Relaxed structures: Ta2SnO6

In Ta2SnO6, one Sn atom in 4 was replaced by Ga or Bi. All runs used one cell of 36 atoms, in which the atoms and the lattice relaxed.

Ga substituting for Sn in Ta2SnO6 (C2/c), 1 in 4, spin-polarized, relaxed in r2SCAN:
36
Lattice="0.1579 4.8668 -5.5452 0.1594 -4.8668 -5.5451 -8.6027 2.4347 0.0313" pbc="T T T"
O -7.139 2.855 -9.292
O -3.519 -0.299 -8.927
Sn 0.23 -1.109 -8.344
Ta -2.72 1.198 -7.891
O -4.646 2.144 -7.821
O -1.062 0.4 -7.499
O -5.933 -0.187 -7.382
O -5.936 4.676 -7.386
O -2.304 -2.208 -6.582
O -2.311 2.645 -6.582
O -7.185 2.072 -6.467
O -3.61 0.321 -6.155
Ta -5.526 1.252 -6.077
O -3.596 5.181 -6.148
Ga 0.16 -4.134 -5.593
Sn 0.145 1.141 -5.608
Ta -2.79 -1.175 -5.113
Ta -2.797 3.673 -5.105
O -4.713 -2.113 -5.035
O -4.705 2.748 -5.035
O -1.131 -0.362 -4.72
O -1.124 4.48 -4.74
O -6.012 0.231 -4.602
O -5.996 5.073 -4.606
O -2.386 -2.616 -3.807
O -2.369 2.239 -3.796
O -7.254 2.826 -3.69
O -3.68 -0.287 -3.371
Ta -5.623 -1.236 -3.321
Ta -5.596 3.617 -3.291
Sn 0.061 -1.115 -2.867
Ta -2.838 1.183 -2.319
O -4.78 2.138 -2.254
O -1.17 0.41 -1.898
O -7.34 2.046 -0.9
Ta -5.665 1.245 -0.529

Ga substituting for Sn in Ta2SnO6 (C2/c), 1 in 4, spin-polarized, relaxed in PBEsol:
36
Lattice="0.1656 4.8567 -5.5382 0.1671 -4.8565 -5.538 -8.5911 2.4296 0.0436" pbc="T T T"
O -7.118 2.847 -9.291
O -3.51 -0.293 -8.912
Sn 0.242 -1.127 -8.337
Ta -2.707 1.192 -7.866
O -4.619 2.145 -7.802
O -1.049 0.392 -7.474
O -5.927 -0.172 -7.385
O -5.93 4.68 -7.387
O -2.284 -2.214 -6.552
O -7.163 2.082 -6.463
O -2.284 2.625 -6.549
O -3.604 0.317 -6.143
Ta -5.511 1.254 -6.075
O -3.589 5.164 -6.136
Ga 0.162 -4.122 -5.596
Sn 0.152 1.162 -5.602
Ta -2.78 -1.167 -5.09
Ta -2.789 3.666 -5.082
O -4.692 -2.113 -5.02
O -4.682 2.737 -5.018
O -1.126 -0.347 -4.696
O -1.117 4.474 -4.713
O -6.005 0.22 -4.605
O -5.995 5.046 -4.611
O -2.365 -2.594 -3.777
O -2.344 2.247 -3.767
O -7.239 2.811 -3.687
O -3.678 -0.281 -3.361
Ta -5.609 -1.235 -3.321
Ta -5.583 3.605 -3.29
Sn 0.063 -1.136 -2.865
Ta -2.832 1.179 -2.3
O -4.76 2.136 -2.243
O -1.161 0.409 -1.867
O -7.327 2.044 -0.906
Ta -5.653 1.244 -0.531

Bi substituting for Sn in Ta2SnO6 (C2/c), 1 in 4, relaxed in r2SCAN:
36
Lattice="0.14 4.8693 -5.5718 0.1392 -4.8681 -5.5707 -8.6051 2.4336 0.0014" pbc="T T T"
O -7.175 2.847 -9.312
O -3.568 -0.288 -8.994
Sn 0.188 -1.105 -8.416
Ta -2.743 1.192 -7.921
O -4.67 2.137 -7.86
O -1.079 0.383 -7.546
O -5.956 4.688 -7.457
O -5.996 -0.203 -7.437
O -2.258 -2.264 -6.572
O -2.332 2.628 -6.616
O -7.229 2.03 -6.506
O -3.64 0.278 -6.212
Ta -5.545 1.239 -6.155
O -3.633 5.16 -6.198
Bi 0.126 -3.752 -5.633
Sn 0.125 1.117 -5.632
O -4.704 -2.15 -5.059
Ta -2.814 -1.187 -5.125
O -4.72 2.721 -5.067
Ta -2.84 3.648 -5.126
O -1.143 4.499 -4.763
O -1.132 -0.395 -4.748
O -6.078 0.167 -4.69
O -6.029 5.066 -4.655
O -2.371 -2.633 -3.827
O -2.379 2.244 -3.817
O -7.271 2.815 -3.726
Ta -5.597 -1.234 -3.362
O -3.713 -0.286 -3.411
Ta -5.61 3.632 -3.348
Sn 0.063 -1.107 -2.859
Ta -2.891 1.207 -2.336
O -4.753 2.161 -2.265
O -1.179 0.409 -1.953
O -7.339 2.072 -0.941
Ta -5.648 1.221 -0.562

Bi substituting for Sn in Ta2SnO6 (C2/c), 1 in 4, relaxed in PBEsol:
36
Lattice="0.1465 4.8532 -5.567 0.1446 -4.8515 -5.5655 -8.5904 2.4245 0.0109" pbc="T T T"
O -7.154 2.832 -9.306
O -3.561 -0.277 -8.987
Sn 0.199 -1.126 -8.406
Ta -2.729 1.184 -7.893
O -4.644 2.14 -7.842
O -1.068 0.372 -7.525
O -5.952 4.69 -7.469
O -5.991 -0.186 -7.45
O -2.306 2.604 -6.583
O -2.232 -2.273 -6.54
O -7.21 2.031 -6.506
O -3.636 0.267 -6.206
Ta -5.53 1.237 -6.156
O -3.628 5.132 -6.194
Bi 0.129 -3.718 -5.628
Sn 0.131 1.137 -5.625
Ta -2.802 -1.181 -5.101
O -4.696 2.7 -5.053
Ta -2.827 3.642 -5.104
O -4.682 -2.152 -5.044
O -1.123 -0.387 -4.73
O -6.079 0.151 -4.701
O -1.136 4.492 -4.748
O -6.027 5.033 -4.67
O -2.351 -2.607 -3.795
O -2.354 2.253 -3.787
O -7.255 2.795 -3.727
Ta -5.585 -1.236 -3.367
O -3.713 -0.275 -3.409
Ta -5.596 3.615 -3.356
Sn 0.067 -1.129 -2.857
Ta -2.881 1.198 -2.317
O -4.733 2.165 -2.253
O -1.174 0.4 -1.939
O -7.326 2.074 -0.941
Ta -5.64 1.223 -0.571
